Relaxed structures: Y2PdGa2

The amount of Zn in Y2PdGa2 was varied, by putting it in place of one Ga atom (4-fold site) in cells of 30, 20 and 10 atoms. In each cell the atoms and the lattice relaxed.

Zn substituting for Ga (4-fold site) in Y2PdGa2 (C2/m), 8.33% Zn, relaxed in r2SCAN:
30
Lattice="5.3167 -6.4633 -0.0046 -5.3167 -6.4633 0.0046 4.8338 0 -9.3555" pbc="T T T"
Ga 4.043 -10.786 -8.328
Y 6.283 -8.624 -8.294
Y 0.961 -6.463 -8.274
Ga 4.048 -6.463 -8.312
Y 6.283 -4.303 -8.294
Ga 4.043 -2.14 -8.328
Y 3.367 -8.629 -6.275
Y -1.96 -6.463 -6.265
Y 3.367 -4.298 -6.275
Pd 0.242 -8.625 -6.133
Pd 5.556 -6.463 -6.126
Pd 0.242 -4.302 -6.133
Ga 1.211 -10.773 -5.217
Zn 1.2 -6.463 -5.202
Ga 1.211 -2.153 -5.217
Ga 3.64 -10.776 -4.137
Ga 3.628 -6.463 -4.143
Ga 3.64 -2.151 -4.137
Pd 4.592 -8.617 -3.229
Pd -0.746 -6.463 -3.195
Pd 4.592 -4.309 -3.229
Y 1.469 -8.621 -3.084
Y 6.8 -6.463 -3.083
Y 1.469 -4.305 -3.084
Y -1.443 -8.627 -1.064
Y 3.863 -6.463 -1.087
Y -1.443 -4.299 -1.064
Ga 0.783 -10.781 -1.043
Ga 0.781 -6.463 -1.038
Ga 0.783 -2.145 -1.043

Zn substituting for Ga (4-fold site) in Y2PdGa2 (C2/m), 12.5% Zn, relaxed in r2SCAN:
20
Lattice="5.3194 2.1503 -0.0012 -5.3214 6.4556 0.0039 0.4884 -2.1487 9.356" pbc="T T T"
Ga -0.79 2.142 1.026
Ga -0.795 6.462 1.037
Y 1.452 4.3 1.059
Y -3.875 6.456 1.08
Y 3.849 2.158 3.089
Y -1.469 4.296 3.084
Pd 0.727 2.171 3.219
Pd 0.712 6.437 3.229
Zn 1.672 -0.002 4.147
Ga 1.712 4.307 4.136
Ga -1.188 2.15 5.226
Ga -1.199 6.459 5.219
Pd -0.23 4.307 6.133
Pd -0.262 -0.002 6.159
Y 1.956 2.155 6.27
Y -3.35 4.307 6.274
Ga 1.27 -0.001 8.311
Y 4.357 -0.005 8.275
Y -0.958 2.161 8.294
Ga 1.271 4.312 8.318

Zn substituting for Ga (4-fold site) in Y2PdGa2 (C2/m), 25% Zn, relaxed in r2SCAN:
10
Lattice="0 -4.2933 0 -5.3348 2.1466 -0.0075 -0.506 -2.1466 -9.3367" pbc="T T T"
Y -4.39 -4.293 -8.265
Ga -1.307 -4.293 -8.315
Y -1.976 -2.147 -6.257
Pd -5.121 -2.147 -6.125
Zn -4.124 0 -5.204
Ga -1.676 -4.293 -4.129
Pd -0.74 -2.147 -3.204
Y -3.855 -2.147 -3.097
Ga -4.555 0 -1.051
Y -1.459 0 -1.074
